Relaxed structures from a DFT study of Si on N's site in Ta3N5 (Cmcm)

They can include metastable forms and reference structures, such as a clean host or a free molecule. Learned potentials proposed many of the starting structures, and made any amorphous part.

A periodic cell (N49SiTa30, charge +3), relaxed in HSE06:
80
Lattice="0 -10.2616 0 0 0 10.2984 -9.6807 -5.1308 0" pbc="T T T"
Ta -5.847 -6.5 0.631
Ta -0.007 -1.385 0.634
Ta -3.903 -11.649 0.659
Ta -2.02 -6.582 0.732
N -5.842 -12.215 0.778
Ta -7.822 -11.777 0.76
N -7.759 -7.151 0.78
N -3.89 -7.066 0.78
N -1.944 -2.025 0.773
N -7.866 -9.849 1.222
N -3.875 -9.783 1.234
N -5.848 -4.655 1.244
N -1.978 -4.686 1.216
N -0.143 -9.811 1.305
N -1.867 -7.541 2.512
N -7.774 -12.709 2.605
Ta -7.778 -8.315 2.59
Ta -3.911 -8.274 2.603
N -5.817 -7.634 2.579
Ta -1.938 -3.151 2.605
Ta -5.811 -3.128 2.599
N -3.877 -2.447 2.588
N -0.01 -2.447 2.605
Ta -9.675 -13.454 2.651
N -3.856 -9.799 3.943
N -5.798 -4.674 3.941
N -9.6 -14.94 4.003
N -7.79 -9.809 3.955
N -1.863 -4.666 3.951
N -5.819 -12.268 4.402
N -7.735 -7.153 4.399
N -3.844 -7.131 4.365
N -0.008 -7.134 4.445
N -1.941 -2.018 4.41
Ta -3.883 -11.667 4.542
Ta -7.745 -11.634 4.55
Ta -5.797 -6.536 4.541
Ta -9.668 -6.581 4.574
Ta -1.923 -6.488 4.556
Ta -9.664 -14.076 5.758
Ta -7.723 -8.885 5.782
Ta -3.892 -8.935 5.76
Ta -5.767 -3.802 5.757
Ta -1.94 -3.743 5.789
N -9.665 -8.287 5.944
N -5.793 -8.29 5.923
N -3.864 -3.158 5.925
N -7.744 -13.46 5.994
N -1.917 -8.326 5.999
N -7.583 -10.756 6.362
N -3.889 -10.759 6.377
N -5.787 -5.637 6.371
N -2.08 -5.623 6.369
N -0.028 -0.494 6.404
Ta -7.577 -12.293 7.627
Ta -2.072 -7.167 7.631
N -5.75 -12.976 7.748
Ta -3.82 -12.269 7.746
N -7.743 -7.835 7.745
Ta -5.835 -7.142 7.744
N -1.922 -2.703 7.739
N -3.916 -7.83 7.756
Ta -9.66 -7.124 7.764
N -9.675 -12.648 7.891
N -8.073 -10.695 8.985
N -1.559 -5.574 9.048
Si -9.655 -11.35 9.128
N -3.838 -10.752 9.105
N -9.625 -5.578 9.117
N -5.841 -5.618 9.108
N -7.756 -13.364 9.582
N -5.816 -8.321 9.571
N -1.932 -8.218 9.595
N -3.873 -3.167 9.564
N -0.002 -3.108 9.571
Ta -7.748 -8.855 9.742
Ta -3.866 -8.917 9.711
Ta -5.825 -3.761 9.725
Ta -0.002 -8.89 9.822
Ta -1.945 -3.682 9.756

A periodic cell (N49SiTa30, charge +2, net moment 1 μB), relaxed in HSE06:
80
Lattice="0 -10.2616 0 0 0 10.2984 -9.6807 -5.1308 0" pbc="T T T"
Ta -7.63 -11.777 0.542
Ta -2.068 -6.644 0.524
Ta -3.813 -11.653 0.625
Ta -9.679 -6.461 0.632
Ta -5.871 -6.516 0.614
N -5.769 -12.208 0.754
N -7.772 -7.173 0.758
N -3.922 -7.083 0.751
N -1.909 -2.05 0.76
N -8.181 -9.832 1.196
N -3.846 -9.792 1.195
N -0.002 -9.737 1.217
N -5.833 -4.657 1.2
N -1.503 -4.711 1.191
Si 0 -5.35 1.916
N -7.726 -12.706 2.507
Ta -0.015 -8.141 2.516
N -1.96 -7.573 2.498
Ta -3.893 -8.284 2.583
Ta -7.778 -8.226 2.634
N -5.831 -7.618 2.563
Ta -5.803 -3.15 2.583
Ta -1.911 -3.1 2.629
N -3.851 -2.476 2.56
N -0.001 -2.333 2.596
N -9.674 -14.857 3.924
N -7.721 -9.798 3.918
N -3.88 -9.803 3.924
N -5.794 -4.672 3.927
N -1.952 -4.669 3.909
N -5.812 -12.269 4.368
N -7.748 -7.116 4.379
N -3.871 -7.14 4.368
N -1.935 -1.989 4.379
Ta -3.883 -11.651 4.533
N -0.003 -7.113 4.455
Ta -5.793 -6.518 4.537
Ta 0.001 -1.307 4.503
Ta -7.749 -11.665 4.553
Ta -1.933 -6.526 4.551
Ta -9.679 -14.013 5.758
Ta -7.746 -8.902 5.761
Ta -3.877 -8.913 5.759
Ta -5.8 -3.78 5.761
Ta -1.93 -3.765 5.757
N -7.727 -13.417 5.921
N -9.677 -8.29 5.908
N -5.804 -8.299 5.91
N -1.946 -8.29 5.922
N -3.868 -3.169 5.91
N -7.748 -10.756 6.362
N -3.876 -10.769 6.359
N -5.801 -5.636 6.361
N -1.935 -5.623 6.355
N 0 -0.479 6.362
N -5.806 -12.989 7.741
N -9.676 -12.939 7.742
Ta -7.731 -12.266 7.707
Ta -3.869 -12.298 7.712
N -7.739 -7.866 7.722
N -3.87 -7.857 7.737
Ta -9.669 -7.161 7.683
Ta -5.789 -7.167 7.711
Ta -1.926 -7.137 7.7
N -1.935 -2.738 7.722
N -7.658 -10.761 9.083
N -3.848 -10.773 9.068
N -5.836 -5.635 9.072
N -2.026 -5.63 9.071
N -0.01 -0.504 9.083
N -9.677 -8.286 9.475
N -5.827 -8.314 9.549
N -7.763 -13.399 9.585
Ta -7.784 -8.893 9.627
Ta -3.913 -8.937 9.645
Ta -0.006 -8.936 9.633
N -1.925 -8.268 9.579
Ta -1.9 -3.762 9.627
N -3.853 -3.187 9.551
Ta -5.775 -3.795 9.654

A periodic cell (N49SiTa30, charge +1), relaxed in HSE06:
80
Lattice="0 -10.2616 0 0 0 10.2984 -9.6807 -5.1308 0" pbc="T T T"
Ta -7.699 -11.77 0.589
Ta -3.828 -11.673 0.64
Ta -2.03 -6.635 0.557
Ta -5.87 -6.528 0.629
Ta -0.002 -1.305 0.612
N -1.903 -2.041 0.749
N -5.799 -12.213 0.763
N -7.784 -7.159 0.753
N -3.904 -7.08 0.755
N -8.074 -9.828 1.173
N -3.853 -9.802 1.197
N -0.015 -9.73 1.218
N -5.833 -4.668 1.206
N -1.576 -4.708 1.168
Si -9.669 -10.322 1.976
N -7.729 -12.732 2.52
Ta -0.015 -8.157 2.523
N -1.952 -7.577 2.501
N -3.824 -2.485 2.549
Ta -3.918 -8.286 2.574
Ta -7.884 -8.239 2.604
N -5.851 -7.642 2.554
Ta -5.789 -3.148 2.574
Ta -1.814 -3.116 2.599
N -0.006 -2.169 2.595
N -9.677 -14.842 3.932
N -7.669 -9.808 3.941
N -3.87 -9.814 3.918
N -5.798 -4.684 3.922
N -2.025 -4.673 3.933
N -5.797 -12.282 4.357
N -3.883 -7.152 4.359
N -7.763 -7.128 4.382
N -0.001 -7.087 4.438
N -1.92 -2.002 4.385
Ta -3.864 -11.668 4.515
Ta -5.813 -6.536 4.519
Ta 0 -1.297 4.527
Ta -7.735 -11.663 4.563
Ta -1.946 -6.52 4.551
Ta -3.875 -8.922 5.749
Ta -5.797 -3.792 5.749
Ta -1.935 -3.774 5.747
Ta -9.678 -14.004 5.758
Ta -7.738 -8.915 5.75
N -7.723 -13.423 5.915
N -9.675 -8.29 5.918
N -5.8 -8.306 5.912
N -1.947 -8.291 5.914
N -3.869 -3.174 5.912
N -7.743 -10.763 6.372
N -3.873 -10.777 6.351
N -9.678 -5.592 6.379
N -5.801 -5.646 6.354
N -1.931 -5.63 6.362
N -5.801 -12.993 7.741
N -9.677 -12.949 7.737
Ta -7.727 -12.283 7.719
Ta -3.868 -12.296 7.712
N -7.731 -7.852 7.722
N -3.868 -7.862 7.737
Ta -9.662 -7.164 7.691
Ta -5.787 -7.166 7.713
Ta -1.928 -7.146 7.709
N -1.937 -2.727 7.723
N -7.721 -10.784 9.076
N -3.853 -10.776 9.071
N -5.827 -5.64 9.078
N -1.983 -5.642 9.063
N -0.001 -0.488 9.069
N -9.674 -8.303 9.469
N -7.755 -13.417 9.566
Ta -7.773 -8.915 9.618
Ta 0 -8.915 9.629
N -5.823 -8.323 9.552
N -1.927 -8.269 9.575
Ta -1.909 -3.772 9.614
N -3.857 -3.191 9.556
Ta -3.902 -8.943 9.654
Ta -5.789 -3.796 9.663

A periodic cell (N49SiTa30, net moment 1 μB), relaxed in HSE06:
80
Lattice="0 -10.2616 0 0 0 10.2984 -9.6807 -5.1308 0" pbc="T T T"
Ta -7.707 -11.803 0.604
Ta -3.832 -11.674 0.644
Ta -2.039 -6.645 0.566
Ta -5.883 -6.536 0.637
Ta -0.011 -1.298 0.597
N -3.922 -7.108 0.747
N -1.903 -2.05 0.744
N -5.782 -12.246 0.759
N -7.795 -7.156 0.764
N -8.068 -9.846 1.173
N -3.844 -9.811 1.208
N -0.03 -9.723 1.209
N -5.832 -4.679 1.212
N -1.564 -4.721 1.171
Si -9.659 -10.33 1.971
Ta -0.002 -8.076 2.411
N -1.993 -7.537 2.54
N -7.678 -12.715 2.581
Ta -3.915 -8.273 2.582
Ta -7.903 -8.241 2.607
N -5.857 -7.626 2.564
Ta -5.79 -3.14 2.58
Ta -1.823 -3.111 2.608
N -3.808 -2.469 2.563
N -0.015 -2.169 2.59
N -9.672 -14.831 3.912
N -7.663 -9.811 3.94
N -3.874 -9.81 3.923
N -5.793 -4.683 3.928
N -2.03 -4.671 3.933
N -5.769 -12.283 4.389
N -3.901 -7.153 4.383
N -7.772 -7.131 4.38
N 0.001 -7.063 4.433
N -1.91 -2 4.391
Ta -7.724 -11.675 4.544
Ta -3.854 -11.662 4.52
Ta -5.82 -6.538 4.514
Ta -1.941 -6.535 4.531
Ta 0 -1.27 4.513
Ta -9.676 -13.994 5.716
Ta -7.742 -8.926 5.749
Ta -1.93 -3.785 5.747
Ta -3.881 -8.915 5.755
Ta -5.789 -3.791 5.753
N -7.72 -13.425 5.91
N -9.675 -8.299 5.926
N -5.81 -8.311 5.914
N -1.949 -8.286 5.907
N -3.859 -3.181 5.923
N -7.725 -10.766 6.374
N -3.857 -10.773 6.36
N -9.676 -5.581 6.37
N -5.812 -5.648 6.359
N -1.937 -5.632 6.364
N -5.793 -12.993 7.741
N -9.68 -12.937 7.735
Ta -7.726 -12.286 7.713
Ta -3.86 -12.297 7.714
N -7.734 -7.852 7.721
N -3.877 -7.865 7.732
Ta -9.658 -7.155 7.681
Ta -5.794 -7.168 7.711
Ta -1.927 -7.148 7.703
N -1.93 -2.722 7.73
N -7.742 -10.792 9.073
N -3.857 -10.779 9.078
N -5.831 -5.648 9.083
N -1.983 -5.645 9.068
N -0.004 -0.48 9.064
N -9.67 -8.3 9.467
N -3.849 -3.207 9.55
N -7.746 -13.423 9.552
Ta -7.778 -8.938 9.617
Ta -0.004 -8.899 9.636
N -5.834 -8.337 9.552
N -1.94 -8.276 9.561
Ta -1.902 -3.777 9.614
Ta -3.912 -8.942 9.667
Ta -5.779 -3.802 9.666

A periodic cell (N49SiTa30, charge -1), relaxed in HSE06:
80
Lattice="0 -10.2616 0 0 0 10.2984 -9.6807 -5.1308 0" pbc="T T T"
Ta -7.699 -11.825 0.612
Ta -3.827 -11.674 0.644
Ta -2.041 -6.654 0.583
Ta -5.891 -6.542 0.643
Ta -0.015 -1.287 0.591
N -3.938 -7.137 0.743
N -1.901 -2.053 0.742
N -5.758 -12.275 0.754
N -7.802 -7.152 0.774
N -8.068 -9.857 1.172
N -3.836 -9.82 1.218
N -0.039 -9.714 1.211
N -5.835 -4.687 1.215
N -1.567 -4.725 1.175
Si -9.659 -10.336 1.954
Ta -9.674 -13.135 2.316
N -7.658 -12.713 2.606
Ta -3.911 -8.263 2.582
Ta -7.918 -8.241 2.61
N -5.867 -7.612 2.572
N -2.023 -7.524 2.57
Ta -5.793 -3.13 2.574
Ta -1.827 -3.107 2.616
N -3.796 -2.459 2.574
N -0.022 -2.171 2.591
N -9.675 -14.838 3.917
N -7.665 -9.812 3.937
N -3.877 -9.807 3.925
N -5.787 -4.681 3.929
N -2.03 -4.669 3.934
N -5.755 -12.282 4.402
N -9.679 -12.172 4.427
N -3.916 -7.151 4.4
N -7.779 -7.134 4.382
N -1.907 -1.999 4.398
Ta -7.722 -11.683 4.531
Ta -3.85 -11.657 4.523
Ta -5.825 -6.537 4.509
Ta -1.938 -6.547 4.514
Ta -0.002 -1.266 4.515
Ta -9.675 -13.99 5.688
Ta -7.746 -8.932 5.748
Ta -3.886 -8.909 5.758
Ta -5.784 -3.79 5.752
Ta -1.927 -3.794 5.752
N -7.718 -13.427 5.903
N -9.676 -8.309 5.939
N -5.817 -8.314 5.913
N -1.948 -8.284 5.9
N -3.853 -3.184 5.927
N -7.708 -10.768 6.371
N -3.85 -10.77 6.365
N -9.675 -5.576 6.373
N -5.822 -5.647 6.363
N -1.948 -5.634 6.366
N -5.783 -12.995 7.736
N -9.679 -12.921 7.738
Ta -7.726 -12.289 7.71
Ta -3.853 -12.296 7.715
N -7.736 -7.85 7.721
N -3.885 -7.868 7.725
Ta -5.799 -7.169 7.711
Ta -1.923 -7.152 7.703
Ta -9.654 -7.146 7.685
N -1.926 -2.717 7.734
N -7.762 -10.795 9.061
N -3.857 -10.781 9.082
N -5.827 -5.654 9.085
N -1.967 -5.65 9.071
N 0 -0.468 9.069
N -7.729 -13.424 9.536
N -9.668 -8.296 9.47
N -5.843 -8.348 9.549
N -1.953 -8.283 9.546
N -3.84 -3.223 9.542
Ta -7.783 -8.955 9.616
Ta -1.895 -3.787 9.614
Ta -3.917 -8.937 9.678
Ta -0.005 -8.873 9.66
Ta -5.769 -3.804 9.664

A periodic cell (N49SiTa30, charge +6, net moment 1 μB), relaxed in DD-RSH-CAM:
80
Lattice="0 -10.2616 0 0 0 10.2984 -9.6807 -5.1308 0" pbc="T T T"
Ta -3.814 -11.574 0.616
Ta -7.523 -11.509 0.623
Ta -5.872 -6.548 0.573
Ta -2.105 -6.491 0.627
Ta -0.036 -1.46 0.59
N -7.781 -7.136 0.74
N -5.73 -12.188 0.761
N -3.938 -7.018 0.774
N -1.933 -1.978 0.786
Si -7.824 -14.235 1.031
N -9.396 -14.868 1.144
N -7.711 -9.737 1.238
N -3.871 -9.732 1.196
N -6.265 -4.615 1.174
N -1.9 -4.649 1.216
N -7.89 -12.921 2.198
N -1.956 -7.58 2.483
Ta -3.928 -8.255 2.59
Ta -7.762 -8.239 2.601
N -5.837 -7.526 2.564
Ta -1.914 -3.144 2.592
N -3.844 -2.482 2.579
N -0.004 -2.389 2.578
Ta -5.677 -3.087 2.674
Ta -0.179 -8.327 2.758
N -3.871 -9.759 3.933
N -5.715 -4.626 3.92
N -1.938 -4.638 3.946
N -7.775 -9.76 3.958
N -0.17 -9.795 3.962
N -9.669 -12.235 4.324
N -5.897 -12.186 4.262
N -7.754 -7.106 4.408
N -3.863 -7.091 4.364
N -1.972 -1.973 4.394
Ta -3.876 -11.596 4.548
Ta -5.804 -6.505 4.522
Ta -1.969 -6.457 4.568
Ta -0.03 -1.414 4.555
Ta -7.787 -11.55 4.653
Ta -5.848 -3.762 5.75
Ta -3.856 -8.86 5.765
Ta -0.004 -8.896 5.806
Ta -7.736 -8.794 5.773
Ta -1.988 -3.714 5.769
N -7.762 -13.373 5.934
N -5.789 -8.226 5.909
N -1.921 -8.249 5.933
N -3.935 -3.107 5.923
N -0.025 -3.122 5.902
N -7.756 -10.712 6.402
N -3.894 -10.716 6.359
N -9.622 -5.603 6.372
N -5.878 -5.579 6.353
N -1.985 -5.584 6.368
Ta -7.763 -12.201 7.738
Ta -3.844 -12.227 7.7
N -7.746 -7.823 7.723
N -3.868 -7.791 7.742
Ta -5.793 -7.088 7.695
Ta -1.979 -7.071 7.705
N -1.959 -2.679 7.71
Ta -0.025 -2.005 7.681
N -9.679 -12.975 7.753
N -5.864 -12.946 7.791
N -7.744 -10.738 9.105
N -3.86 -10.719 9.078
N -5.683 -5.575 9.08
N -1.909 -5.609 9.091
N -0.241 -0.512 9.061
Ta -0.165 -8.945 9.449
Ta -5.69 -3.712 9.527
N -3.841 -3.15 9.541
N -0.006 -3.098 9.54
Ta -3.912 -8.88 9.649
Ta -7.763 -8.829 9.642
N -5.828 -8.206 9.55
N -1.958 -8.239 9.622
N -7.84 -13.449 9.745
Ta -1.92 -3.774 9.685

A periodic cell (N49SiTa30, charge +5), relaxed in DD-RSH-CAM:
80
Lattice="0 -10.2616 0 0 0 10.2984 -9.6807 -5.1308 0" pbc="T T T"
Ta -3.844 -11.584 0.617
Ta -7.613 -11.528 0.631
Ta -5.847 -6.568 0.572
Ta -2.029 -6.514 0.619
Ta -0.042 -1.448 0.567
N -7.777 -7.145 0.739
N -5.761 -12.201 0.763
N -3.914 -7.051 0.768
N -1.937 -1.976 0.784
Si -7.797 -14.269 1.049
N -9.361 -14.907 1.182
N -7.737 -9.749 1.243
N -3.867 -9.745 1.207
N -1.871 -4.66 1.216
N -6.234 -4.639 1.183
N -7.842 -12.962 2.228
N -1.976 -7.561 2.525
Ta -7.767 -8.232 2.597
Ta -3.921 -8.239 2.579
N -5.84 -7.521 2.568
Ta -1.911 -3.138 2.585
N -3.843 -2.472 2.575
N -0.007 -2.394 2.586
Ta -0.174 -8.283 2.699
Ta -5.682 -3.077 2.664
N -3.875 -9.754 3.933
N -0.161 -9.777 3.943
N -5.714 -4.622 3.923
N -1.948 -4.632 3.946
N -7.772 -9.756 3.96
N -9.665 -12.217 4.299
N -5.891 -12.183 4.269
N -7.761 -7.102 4.406
N -3.875 -7.085 4.375
N -1.973 -1.968 4.39
Ta -3.877 -11.587 4.546
Ta -5.809 -6.499 4.52
Ta -0.037 -1.393 4.535
Ta -1.972 -6.457 4.557
Ta -7.783 -11.547 4.652
Ta -5.845 -3.757 5.749
Ta -3.865 -8.853 5.763
Ta -0.005 -8.894 5.775
Ta -7.751 -8.788 5.775
Ta -1.984 -3.713 5.77
N -7.763 -13.369 5.928
N -5.799 -8.227 5.906
N -1.918 -8.244 5.926
N -3.933 -3.107 5.926
N -0.029 -3.113 5.907
N -7.763 -10.712 6.403
N -3.894 -10.711 6.36
N -9.629 -5.59 6.366
N -5.888 -5.575 6.355
N -1.981 -5.581 6.368
Ta -7.765 -12.206 7.738
Ta -3.844 -12.223 7.705
N -7.753 -7.815 7.723
N -3.877 -7.785 7.728
Ta -5.798 -7.086 7.694
Ta -1.98 -7.081 7.701
N -1.957 -2.663 7.71
Ta -0.031 -1.979 7.688
N -9.674 -12.971 7.768
N -5.863 -12.948 7.793
N -7.765 -10.75 9.109
N -3.882 -10.722 9.081
N -5.669 -5.582 9.084
N -1.891 -5.614 9.09
N -0.24 -0.49 9.082
Ta -0.157 -8.892 9.494
N -5.834 -8.215 9.542
Ta -5.694 -3.714 9.537
N -3.836 -3.155 9.539
N -0.005 -3.108 9.532
N -1.983 -8.247 9.578
N -7.809 -13.498 9.745
Ta -3.913 -8.876 9.666
Ta -7.768 -8.836 9.651
Ta -1.919 -3.781 9.694

A periodic cell (N49SiTa30, charge +4, net moment 1 μB), relaxed in DD-RSH-CAM:
80
Lattice="0 -10.2616 0 0 0 10.2984 -9.6807 -5.1308 0" pbc="T T T"
Ta -5.846 -6.495 0.628
Ta -3.859 -11.635 0.657
Ta -2.063 -6.566 0.734
Ta 0 -1.401 0.667
N -5.797 -12.204 0.775
Ta -7.664 -11.707 0.752
N -7.758 -7.144 0.787
N -3.909 -7.074 0.785
N -1.931 -2.015 0.785
N -7.716 -9.815 1.223
N -3.855 -9.78 1.231
N -0.046 -9.733 1.222
N -2.023 -4.675 1.221
N -5.852 -4.648 1.23
N -7.815 -12.701 2.531
N -1.853 -7.558 2.487
Ta -7.756 -8.301 2.61
Ta -3.91 -8.284 2.61
N -5.811 -7.625 2.59
Ta -5.805 -3.153 2.604
Ta -1.951 -3.16 2.616
N -3.882 -2.466 2.593
N -0.007 -2.431 2.596
Ta -0.003 -8.356 2.684
N -3.867 -9.806 3.945
N -5.812 -4.675 3.942
N -9.656 -14.944 3.99
N -7.806 -9.809 3.955
N -1.857 -4.671 3.955
N -5.85 -12.274 4.395
N -0.009 -7.151 4.447
N -7.735 -7.149 4.405
N -3.832 -7.136 4.366
N -1.952 -2.023 4.415
Ta -3.897 -11.675 4.534
Ta -5.793 -6.539 4.539
Ta -7.757 -11.627 4.562
Ta -1.925 -6.485 4.565
Ta 0 -1.475 4.58
Ta -9.679 -14.087 5.752
Ta -7.722 -8.884 5.787
Ta -3.894 -8.943 5.765
Ta -5.783 -3.803 5.763
Ta -1.958 -3.744 5.794
N -9.673 -8.29 5.93
N -5.793 -8.292 5.916
N -3.881 -3.162 5.923
N -7.768 -13.462 6.027
N -1.911 -8.332 6.023
N -7.606 -10.754 6.378
N -3.892 -10.765 6.373
N -5.791 -5.637 6.369
N -2.084 -5.624 6.376
N -0.017 -0.505 6.396
Ta -7.58 -12.292 7.64
Ta -2.091 -7.166 7.64
N -5.751 -12.963 7.747
Ta -3.825 -12.269 7.742
N -7.748 -7.858 7.74
Ta -9.669 -7.158 7.74
Ta -5.838 -7.142 7.734
N -1.925 -2.724 7.736
N -3.927 -7.825 7.75
N -0.002 -7.512 7.951
N -3.834 -10.753 9.104
N -8.109 -10.704 9.07
N -9.648 -5.602 9.081
N -5.839 -5.618 9.099
N -1.564 -5.573 9.082
Si -9.679 -11.353 9.171
N -7.742 -13.362 9.58
N -5.817 -8.304 9.561
N -1.944 -8.229 9.581
N -3.867 -3.158 9.562
N -0.003 -3.068 9.587
Ta -0.001 -8.952 9.702
Ta -3.866 -8.917 9.702
Ta -7.735 -8.812 9.748
Ta -5.82 -3.773 9.703
Ta -1.952 -3.667 9.761

A periodic cell (N49SiTa30, charge +3), relaxed in DD-RSH-CAM:
80
Lattice="0 -10.2616 0 0 0 10.2984 -9.6807 -5.1308 0" pbc="T T T"
Ta -5.846 -6.501 0.632
Ta -0.004 -1.386 0.636
Ta -3.895 -11.649 0.662
Ta -2.024 -6.58 0.732
N -5.834 -12.215 0.777
Ta -7.797 -11.768 0.762
N -7.759 -7.153 0.781
N -3.893 -7.071 0.781
N -1.941 -2.027 0.774
N -7.85 -9.847 1.222
N -3.874 -9.785 1.234
N -5.849 -4.656 1.241
N -1.984 -4.686 1.218
N -0.137 -9.806 1.3
N -1.867 -7.545 2.511
N -7.777 -12.711 2.598
Ta -7.776 -8.315 2.591
Ta -3.91 -8.277 2.604
N -5.816 -7.634 2.58
Ta -1.938 -3.153 2.607
Ta -5.812 -3.134 2.599
N -3.876 -2.45 2.589
N -0.009 -2.447 2.604
Ta -9.679 -13.457 2.652
N -3.858 -9.8 3.944
N -5.799 -4.675 3.942
N -9.604 -14.938 4.005
N -7.791 -9.809 3.954
N -1.861 -4.667 3.952
N -5.822 -12.27 4.402
N -7.736 -7.152 4.399
N -3.844 -7.132 4.365
N -0.008 -7.136 4.445
N -1.942 -2.019 4.409
Ta -3.885 -11.668 4.539
Ta -7.747 -11.634 4.548
Ta -5.796 -6.536 4.54
Ta -9.669 -6.581 4.574
Ta -1.923 -6.487 4.556
Ta -9.666 -14.076 5.76
Ta -7.724 -8.885 5.782
Ta -3.894 -8.936 5.763
Ta -5.769 -3.802 5.759
Ta -1.942 -3.743 5.79
N -9.666 -8.286 5.944
N -5.794 -8.289 5.923
N -3.866 -3.158 5.926
N -7.747 -13.458 5.999
N -1.918 -8.326 6.002
N -7.586 -10.754 6.362
N -3.89 -10.759 6.377
N -5.788 -5.636 6.371
N -2.081 -5.621 6.369
N -0.029 -0.494 6.405
Ta -7.577 -12.29 7.627
Ta -2.075 -7.165 7.631
N -5.75 -12.973 7.749
Ta -3.82 -12.267 7.746
N -7.743 -7.836 7.744
Ta -5.836 -7.141 7.743
N -1.922 -2.703 7.738
N -3.919 -7.827 7.756
Ta -9.661 -7.126 7.762
N -9.677 -12.644 7.898
N -8.079 -10.694 8.992
N -1.56 -5.572 9.049
Si -9.659 -11.349 9.13
N -3.835 -10.752 9.106
N -9.622 -5.579 9.114
N -5.841 -5.618 9.107
N -7.754 -13.361 9.58
N -5.817 -8.321 9.567
N -1.934 -8.22 9.59
N -3.872 -3.167 9.562
N -0.003 -3.106 9.57
Ta -7.748 -8.852 9.739
Ta -3.866 -8.918 9.709
Ta -5.824 -3.763 9.721
Ta -0.002 -8.895 9.811
Ta -1.946 -3.682 9.756

A periodic cell (N49SiTa30, charge +2, net moment 1 μB), relaxed in DD-RSH-CAM:
80
Lattice="0 -10.2616 0 0 0 10.2984 -9.6807 -5.1308 0" pbc="T T T"
Ta -7.619 -11.774 0.541
Ta -2.079 -6.64 0.522
Ta -3.809 -11.653 0.627
Ta -9.678 -6.462 0.633
Ta -5.874 -6.515 0.615
N -5.764 -12.21 0.756
N -7.773 -7.175 0.76
N -3.928 -7.085 0.753
N -1.908 -2.052 0.762
N -8.181 -9.833 1.194
N -3.843 -9.793 1.194
N -0.002 -9.736 1.216
N -5.836 -4.657 1.199
N -1.501 -4.712 1.189
Si 0 -5.348 1.909
N -7.728 -12.707 2.506
Ta -0.016 -8.149 2.521
N -1.959 -7.575 2.496
Ta -3.893 -8.287 2.583
Ta -7.777 -8.227 2.635
N -5.83 -7.62 2.564
Ta -5.804 -3.152 2.584
Ta -1.913 -3.101 2.63
N -3.851 -2.478 2.561
N 0 -2.336 2.597
N -9.673 -14.859 3.925
N -7.724 -9.8 3.918
N -3.879 -9.804 3.925
N -5.795 -4.673 3.927
N -1.947 -4.67 3.908
N -5.812 -12.27 4.367
N -7.748 -7.118 4.379
N -3.871 -7.14 4.367
N -1.935 -1.99 4.379
Ta -3.883 -11.651 4.532
N -0.003 -7.117 4.455
Ta -5.792 -6.518 4.536
Ta -9.68 -6.44 4.502
Ta -7.749 -11.666 4.552
Ta -1.932 -6.526 4.55
Ta -9.68 -14.014 5.761
Ta -7.746 -8.903 5.763
Ta -3.877 -8.913 5.76
Ta -5.8 -3.78 5.762
Ta -1.93 -3.765 5.758
N -7.727 -13.416 5.923
N -9.678 -8.29 5.909
N -5.804 -8.299 5.911
N -1.945 -8.289 5.924
N -3.869 -3.169 5.911
N -7.748 -10.756 6.362
N -3.877 -10.769 6.358
N -5.801 -5.636 6.361
N -1.936 -5.623 6.354
N 0 -0.479 6.363
N -5.806 -12.988 7.742
N -9.676 -12.937 7.742
Ta -7.73 -12.263 7.707
Ta -3.869 -12.296 7.711
N -7.739 -7.864 7.721
N -3.87 -7.856 7.737
Ta -9.668 -7.159 7.683
Ta -5.788 -7.165 7.711
Ta -1.927 -7.134 7.7
N -1.934 -2.737 7.722
N -7.652 -10.759 9.082
N -3.848 -10.772 9.068
N -5.837 -5.634 9.072
N -2.033 -5.627 9.069
N -0.011 -0.503 9.084
N -9.677 -8.284 9.473
N -5.828 -8.312 9.548
N -7.764 -13.396 9.587
Ta -7.784 -8.891 9.625
Ta -3.914 -8.938 9.643
Ta -0.006 -8.936 9.628
N -1.925 -8.264 9.582
Ta -1.901 -3.761 9.624
N -3.853 -3.186 9.55
Ta -5.774 -3.794 9.653

A periodic cell (N49SiTa30, charge +1), relaxed in DD-RSH-CAM:
80
Lattice="0 -10.2616 0 0 0 10.2984 -9.6807 -5.1308 0" pbc="T T T"
Ta -7.689 -11.767 0.587
Ta -3.825 -11.672 0.641
Ta -2.038 -6.632 0.555
Ta -5.871 -6.526 0.629
Ta -0.001 -1.307 0.614
N -5.794 -12.213 0.765
N -7.784 -7.159 0.755
N -3.908 -7.081 0.757
N -1.902 -2.041 0.751
N -8.076 -9.828 1.174
N -3.851 -9.802 1.196
N -0.015 -9.731 1.219
N -5.834 -4.668 1.205
N -1.575 -4.707 1.169
Si -9.67 -10.329 1.968
N -7.731 -12.733 2.519
Ta -0.017 -8.166 2.527
N -1.95 -7.58 2.5
N -3.825 -2.484 2.549
Ta -3.917 -8.288 2.574
Ta -7.875 -8.238 2.606
N -5.849 -7.642 2.555
Ta -5.791 -3.15 2.574
Ta -1.821 -3.115 2.6
N -0.005 -2.179 2.596
N -9.676 -14.846 3.934
N -7.676 -9.809 3.939
N -3.869 -9.814 3.919
N -5.798 -4.684 3.923
N -2.018 -4.674 3.93
N -5.797 -12.282 4.356
N -3.882 -7.152 4.358
N -7.762 -7.129 4.381
N -0.001 -7.091 4.437
N -1.921 -2.003 4.385
Ta -3.865 -11.666 4.515
Ta -5.811 -6.535 4.52
Ta -1.945 -6.52 4.55
Ta 0.001 -1.301 4.525
Ta -7.736 -11.664 4.563
Ta -3.875 -8.921 5.75
Ta -1.935 -3.774 5.748
Ta -9.679 -14.006 5.762
Ta -7.738 -8.915 5.752
Ta -5.797 -3.791 5.751
N -7.723 -13.422 5.917
N -9.675 -8.289 5.921
N -5.8 -8.305 5.913
N -1.946 -8.291 5.916
N -3.869 -3.173 5.913
N -7.743 -10.762 6.371
N -3.873 -10.775 6.351
N -9.678 -5.593 6.378
N -5.801 -5.644 6.354
N -1.932 -5.629 6.36
N -5.801 -12.992 7.741
N -9.677 -12.948 7.737
Ta -7.726 -12.28 7.72
Ta -3.867 -12.293 7.712
N -7.731 -7.852 7.722
N -3.869 -7.86 7.736
Ta -9.662 -7.163 7.693
Ta -5.787 -7.164 7.713
Ta -1.928 -7.143 7.709
N -1.938 -2.726 7.724
N -7.716 -10.781 9.074
N -3.853 -10.775 9.071
N -5.828 -5.638 9.078
N -1.987 -5.639 9.06
N -0.003 -0.489 9.071
N -9.674 -8.303 9.468
N -7.756 -13.414 9.566
Ta -7.774 -8.916 9.619
Ta -0.001 -8.916 9.625
N -5.824 -8.321 9.552
N -1.927 -8.267 9.574
Ta -1.91 -3.772 9.614
N -3.857 -3.189 9.555
Ta -3.903 -8.942 9.652
Ta -5.789 -3.794 9.66
